Relaxed structures: W2MoSi6

One point defect at a time was put into W2MoSi6: Si vacancy (next to 3 Mo, 5 Si and 2 W); Si-on-Mo antisite; H interstitial. The perfect cell has 36 atoms. Its lattice was held, and the atoms relaxed.

A neutral Si vacancy (next to 3 Mo, 5 Si and 2 W) in W2MoSi6 (C222), 36-atom cell, relaxed in PBE (Quantum ESPRESSO):
35
Lattice="-4.6126 0 -6.633 4.6126 0 -6.633 -4.6126 -7.9974 0" pbc="T T T"
Si -5.719 -7.345 -11.09
Si -3.425 -3.379 -11.089
W -1.162 -1.991 -11.064
Si 1.127 -0.656 -11.054
W -3.463 -6.013 -10.996
W -5.762 -6.013 -8.903
Si -1.157 -3.381 -8.888
W -3.467 -1.994 -8.871
Si -3.506 -7.345 -8.809
W -1.141 -5.993 -8.84
Si -3.417 -4.637 -8.846
W 1.162 -1.991 -8.836
Si -1.127 -0.656 -8.845
Mo -2.306 -7.974 -6.633
Si -4.765 -6.596 -6.618
Si 0.152 -6.596 -6.648
Si -2.306 -5.313 -6.633
Mo -4.554 -3.963 -6.643
Mo -0.059 -3.963 -6.623
Si 2.306 -2.864 -6.633
Si -2.306 -2.691 -6.633
Si -4.627 -1.274 -6.643
Si 0.014 -1.274 -6.623
Mo -2.306 -0.067 -6.633
Si -5.859 -4.696 -4.583
Si -5.773 -7.321 -4.436
W -3.471 -5.993 -4.426
Si -1.196 -4.637 -4.42
Si -3.455 -3.381 -4.378
W -1.146 -1.994 -4.395
Si 1.126 -0.632 -4.429
Si -3.452 -7.321 -2.197
Si -1.188 -3.379 -2.177
Si -1.126 -0.632 -2.204
Si -3.366 -4.696 -2.05

A neutral H interstitial in W2MoSi6 (C222), 36-atom cell, relaxed in PBE (Quantum ESPRESSO):
37
Lattice="-4.6126 0 -6.633 4.6126 0 -6.633 -4.6126 -7.9974 0" pbc="T T T"
Si -5.757 -7.333 -11.066
Si -1.174 -4.625 -11.066
Si -3.449 -3.335 -11.061
W -1.159 -1.991 -11.063
Si 1.118 -0.666 -11.077
W -3.484 -5.983 -11.038
H -2.306 -6.945 -9.95
W -1.128 -5.983 -8.861
W 1.145 -1.989 -8.852
Si -3.603 -7.386 -8.766
W -5.778 -5.992 -8.841
Si -3.439 -4.625 -8.833
Si -1.163 -3.335 -8.838
W -3.453 -1.991 -8.836
Si -1.174 -0.664 -8.836
Mo -2.309 -7.976 -6.658
Mo -6.916 -7.976 -6.608
Si 0 -6.673 -6.633
Si -4.613 -6.638 -6.633
Si -6.925 -5.294 -6.63
Si -2.3 -5.294 -6.636
Mo -4.613 -3.995 -6.633
Mo 0 -3.99 -6.633
Si -2.304 -2.685 -6.627
Si 2.304 -2.685 -6.639
Si -4.613 -1.289 -6.633
Si 0 -1.296 -6.633
Si -5.622 -7.386 -4.5
W -3.447 -5.992 -4.425
Si -1.167 -4.643 -4.427
Si -3.434 -3.343 -4.428
W -1.145 -1.989 -4.414
Si 1.174 -0.664 -4.43
Si -3.468 -7.333 -2.2
Si -3.445 -4.643 -2.206
Si -1.179 -3.343 -2.205
Si -1.118 -0.666 -2.189
